Pt4CoNi (P4/nmm)

Pt4CoNi was built from Pt2Ni (I4/mmm) by making a 2 + 2 superlattice of Ni and Co (001) planes.

Structure relaxed by PBEsol in the program VASP. Relaxed separately: r2SCAN (our DFT code).

Computing times, on virtual CPUs of a shared AMD EPYC server
Method | k-points | One run
PBEsol (VASP) | 11×11×2 | not given
r2SCAN (our DFT code) | 11×11×2 | 88 s on 2 CPUs
PBEsol+DMFT (w2dynamics) | 14×14×2 | not given
One run is the wall time to compute the 12-atom cell from scratch, at fixed geometry with those k-points, plus any analysis of its bands, orbitals and charges, which differs between methods. DMFT's k-points and times are for primitive cells, which can have fewer atoms, and one run covers its bands and all the iterations of its loop.

The anisotropy is the energy with the spins across an axis, as a mean over such directions, less that with them along it. Here that axis is the crystal's main axis of symmetry. It is the spin-orbit part alone, with no dipolar or shape energy, for a perfectly ordered crystal at 0 K, from the magnetic force theorem on a finer k-mesh than the one listed (in the first method, 24×24×3). In tests on 17 metals, PBEsol gave the measured sign for 16, but came within a factor of two for only 10. The spins were started parallel, and another order may lie lower.

The crystal is tetragonal (P4/nmm). Its primitive cell in extended XYZ format, in Å:
12
Lattice="2.7037 0 0 0 2.7037 0 0 0 22.3334" pbc="T T T"
Co 0 0 22.321
Co 1.352 1.352 5.595
Ni 0 0 11.182
Ni 1.352 1.352 16.735
Pt 0 0 3.837
Pt 0 0 14.986
Pt 1.352 1.352 9.433
Pt 1.352 1.352 20.557
Pt 1.352 1.352 1.747
Pt 1.352 1.352 12.93
Pt 0 0 7.359
Pt 0 0 18.483

Formation energy (eV/atom): PBEsol gives −0.085, r2SCAN gives −0.150
Spin moment per atom (μB): PBEsol gives 0.67, r2SCAN gives 0.74
Volume per atom (Å³): PBEsol gives 13.60, r2SCAN gives 13.93
Magnetocrystalline anisotropy (positive for an easy axis), in meV/atom: PBEsol gives −0.138, r2SCAN gives −0.445

It has no band gap in PBEsol, and the states at the Fermi level are mainly Pt d, Ni d and Co d. In our DFT code, PBEsol gives a magnetocrystalline anisotropy (positive for an easy axis) of −0.171 meV/atom. With levels on about a quarter more k-points along each axis than its usual fine mesh, PBEsol gives a magnetocrystalline anisotropy (positive for an easy axis) of −0.107 meV/atom. LDA in our DFT code disagrees on the magnetocrystalline anisotropy (positive for an easy axis), giving −0.010 meV/atom. Dynamical mean-field theory (PBEsol+DMFT in w2dynamics; U = 7.3 eV and J = 0.88 eV on Co d; U = 8.5 eV and J = 0.93 eV on Ni d) describes the paramagnet at 600 K. Such results depend on U and J. The paramagnet is a metal whose quasiparticles are damped, so its mass enhancement is rough. It has a mass enhancement of 2.1 and unscreened d moments of up to 1.3 μB.

At 0 K, PBEsol in our DFT code finds no imaginary vibration at the zone centre.